Monoclinic CsNaNb2O6 from first principles

CsNaNb2O6 was built from KNaNb2O6 (Pm) by replacing K by Cs.

Structure relaxed by r2SCAN in our DFT code. Also run on that structure: the hybrid HSE06 (our DFT code). Relaxed separately: PBEsol (our DFT code).

Computing times, on virtual CPUs of a shared AMD EPYC server
Method | k-points | One run
r2SCAN (our DFT code) | 6×6×3 | 54 s on 1 CPU
PBEsol (our DFT code) | 6×6×3 | 37 s on 1 CPU
r2SCAN (our DFT code, second run) | 6×6×3 | 34 s on 1 CPU
TPSSh (VASP) | 3×4×2 | not given
HSE06 (our DFT code) | 3×4×2 | 56 s on 1 CPU
One run is the wall time to compute the 10-atom cell from scratch, at fixed geometry with those k-points, plus any analysis of its bands, orbitals and charges, which differs between methods.

The cell's proportions changed by 36% as it relaxed. To within 0.02 Å, the relaxed crystal has the higher symmetry Pmm2. In a test of crystals so near a higher symmetry, about one in twenty had stopped over 1 meV per atom short of its minimum.

The crystal is monoclinic (Pm). Its primitive cell in JSON:
{"lattice_angstrom": [[5.3045, 0.0, 0.0172], [0.0, 3.7994, 0.0], [-0.0243, 0.0, 7.6519]], "species": ["O", "O", "O", "O", "O", "O", "Na", "Cs", "Nb", "Nb"], "fractional": [[0.5436, 0.0, 0.7403], [0.5435, 0.0, 0.2486], [0.585, 0.5, 0.4944], [0.4737, 0.5, 0.9944], [0.1129, 0.5, 0.2897], [0.113, 0.5, 0.6992], [0.8763, 0.0, 0.4944], [0.9647, 0.0, 0.9944], [0.4439, 0.5, 0.2558], [0.4439, 0.5, 0.7331]]}

Property | r2SCAN | HSE06 | PBEsol
Band gap (eV) | 2.18 | 3.16 | 1.73
Formation energy (eV/atom) | −2.670 | n/a | −2.501
Volume per atom (Å³) | 15.42 | n/a | 15.21
Mean static permittivity | 31.8 | n/a | 32.8
Bulk modulus (GPa) | n/a | n/a | 61
Mean electronic permittivity | 3.98 | n/a | 4.37

In r2SCAN the gap is indirect; the valence edge is mainly O p; the conduction edge is mainly Nb d.

At 0 K, r2SCAN finds no imaginary vibration at the zone centre.